Computed properties of Ac4N2TeSeI2 (Cm)

This crystal was modelled from Ac2NSeI (C2/m) by replacing 50% of the Se by Te in an ordered pattern.

How was it computed?
Our DFT code relaxed the cell in r2SCAN, with our DFT code's soft PAW datasets, plane waves to 590 eV, Gaussian smearing of 0.02 eV. That geometry also served for the hybrid HSE06 (our DFT code). A copy was also relaxed with PBEsol (our DFT code).

Computing times, on virtual CPUs of a shared Intel Xeon server
Method | k-points | One run
r2SCAN (our DFT code) | 6×6×3 | 3.8 min on 4 CPUs
PBEsol (our DFT code) | 6×6×3 | 6 min on 2 CPUs
mBEEF (VASP) | 6×6×3 | not given
r2SCAN+D3(BJ) (our DFT code) | 6×6×3 | 2.5 min on 4 CPUs
M08-SO (VASP) | 4×4×2 | not given
HSE06 (our DFT code) | 4×4×2 | 7.1 min on 4 CPUs
One run is the wall time to compute the 10-atom cell from scratch, at fixed geometry with those k-points, plus any analysis of its bands, orbitals and charges, which differs between methods.

Spin-orbit coupling is left out of the properties listed below, though the crystal holds Ac, I and Te. The formation energy's elemental references include the I2 molecule.

Where are the atoms?
Monoclinic, Cm (No. 8), with a = 17.108 Å, b = 4.336 Å, c = 10.055 Å, β = 115.5°
N 2a (0.0573, 0, 0.9086), 2a (0.9453, 0, 0.0989)
Te 2a (0.2543, 0, 0.8130)
Se 2a (0.7383, 0, 0.1695)
I 2a (0.3984, 0, 0.5548), 2a (0.6005, 0, 0.4395)
Ac 2a (0.1074, 0, 0.1791), 2a (0.9002, 0, 0.8294), 2a (0.3887, 0, 0.1722), 2a (0.6095, 0, 0.8350)

What is known of its stability?
At 0 K, r2SCAN finds no imaginary vibration at the zone centre. Its r2SCAN energy of mixing from Ac2NSeI and Ac2NTeI in the C2/m structure is +11 meV/atom.

What does the calculation predict?
Method | Band gap (eV) | Formation energy (eV/atom) | Volume per atom (Å³) | Mean static permittivity
r2SCAN | 1.28 | −1.882 | 33.66 | 14.3
HSE06 | 1.79 | n/a | n/a | n/a
PBEsol | 0.92 | −1.644 | 31.96 | n/a

In r2SCAN the gap is indirect; the valence edge is mainly N p. M08-SO typically makes a semiconductor's gap 1.7 eV too wide. The hybrid M08-SO in the program VASP disagrees on the band gap, giving 3.21 eV.